Relaxed structures: BaGeP2

In BaGeP2, a fraction x of the P atoms was replaced by As. Every composition used one cell of 8 atoms with 4 of these sites, and the atoms and the lattice relaxed.

BaGeP2 (I-42d), relaxed in PBEsol (GPAW):
{"group": "I-42d", "cell": {"a": 7.207, "c": 7.784}, "sites": [["Ba", "4a", 0, 0, 0], ["Ge", "4b", 0, 0, 0.5], ["P", "8d", 0.1571, 0.25, 0.625]]}

BaGeP2 (I-42d), relaxed in SOGGA11 (VASP):
{"group": "I-42d", "cell": {"a": 7.251, "c": 7.801}, "sites": [["Ba", "4a", 0, 0, 0], ["Ge", "4b", 0, 0, 0.5], ["P", "8d", 0.1552, 0.25, 0.625]]}

BaGeP2 (I-42d), relaxed in PBEsol+D3(BJ) (SIESTA):
{"group": "I-42d", "cell": {"a": 7.195, "c": 7.551}, "sites": [["Ba", "4a", 0, 0, 0], ["Ge", "4b", 0, 0, 0.5], ["P", "8d", 0.1612, 0.25, 0.625]]}

Ba2Ge2AsP3 (C2), relaxed in PBEsol (GPAW):
{"group": "C2", "cell": {"a": 10.647, "b": 7.246, "c": 7.297, "beta": 132.64}, "sites": [["As", "2b", 0, 0.7844, 0.5], ["Ba", "4c", 0.1271, 0.1301, 0.3748], ["Ge", "4c", 0.1286, 0.6216, 0.8851], ["P", "2a", 0, 0.4646, 0], ["P", "4c", 0.2484, 0.3738, 0.8416]]}

Ba2Ge2AsP3 (C2), relaxed in PBEsol+D3(BJ) (SIESTA):
{"group": "C2", "cell": {"a": 10.485, "b": 7.231, "c": 7.286, "beta": 133.55}, "sites": [["As", "2b", 0, 0.7883, 0.5], ["Ba", "4c", 0.127, 0.1294, 0.3752], ["Ge", "4c", 0.1289, 0.6217, 0.8865], ["P", "2a", 0, 0.4602, 0], ["P", "4c", 0.2479, 0.3747, 0.8369]]}

BaGeAsP (I212121), relaxed in PBEsol (GPAW):
{"group": "I2_12_12_1", "cell": {"a": 7.296, "b": 7.379, "c": 7.872}, "sites": [["As", "4a", 0.1626, 0, 0.75], ["Ba", "4c", 0, 0.25, 0.3803], ["Ge", "4c", 0, 0.25, 0.8823], ["P", "4b", 0.25, 0.4064, 0]]}

BaGeAsP (I212121), relaxed in SOGGA11 (VASP):
{"group": "I2_12_12_1", "cell": {"a": 7.327, "b": 7.459, "c": 7.887}, "sites": [["As", "4a", 0.1601, 0, 0.75], ["Ba", "4c", 0, 0.25, 0.3788], ["Ge", "4c", 0, 0.25, 0.8826], ["P", "4b", 0.25, 0.404, 0]]}

BaGeAsP (I212121), relaxed in PBEsol+D3(BJ) (SIESTA):
{"group": "I2_12_12_1", "cell": {"a": 7.276, "b": 7.37, "c": 7.647}, "sites": [["As", "4a", 0.1668, 0, 0.75], ["Ba", "4c", 0, 0.25, 0.3799], ["Ge", "4c", 0, 0.25, 0.8831], ["P", "4b", 0.25, 0.4107, 0]]}

Ba2Ge2As3P (C2), relaxed in PBEsol (GPAW):
{"group": "C2", "cell": {"a": 10.764, "b": 7.42, "c": 7.389, "beta": 132.73}, "sites": [["As", "2b", 0, 0.7832, 0.5], ["As", "4c", 0.2492, 0.3745, 0.8368], ["Ba", "4c", 0.1217, 0.1302, 0.3694], ["Ge", "4c", 0.1212, 0.6214, 0.8782], ["P", "2a", 0, 0.4646, 0]]}

Ba2Ge2As3P (C2), relaxed in PBEsol+D3(BJ) (SIESTA):
{"group": "C2", "cell": {"a": 10.607, "b": 7.407, "c": 7.375, "beta": 133.69}, "sites": [["As", "2b", 0, 0.7876, 0.5], ["As", "4c", 0.2489, 0.3757, 0.8318], ["Ba", "4c", 0.1218, 0.1294, 0.3703], ["Ge", "4c", 0.1208, 0.6213, 0.879], ["P", "2a", 0, 0.4597, 0]]}

BaGeAs2 (I-42d), relaxed in PBEsol (GPAW):
{"group": "I-42d", "cell": {"a": 7.475, "c": 7.925}, "sites": [["As", "8d", 0.1621, 0.25, 0.625], ["Ba", "4a", 0, 0, 0], ["Ge", "4b", 0, 0, 0.5]]}

BaGeAs2 (I-42d), relaxed in PBEsol+D3(BJ) (SIESTA):
{"group": "I-42d", "cell": {"a": 7.459, "c": 7.704}, "sites": [["As", "8d", 0.167, 0.25, 0.625], ["Ba", "4a", 0, 0, 0], ["Ge", "4b", 0, 0, 0.5]]}
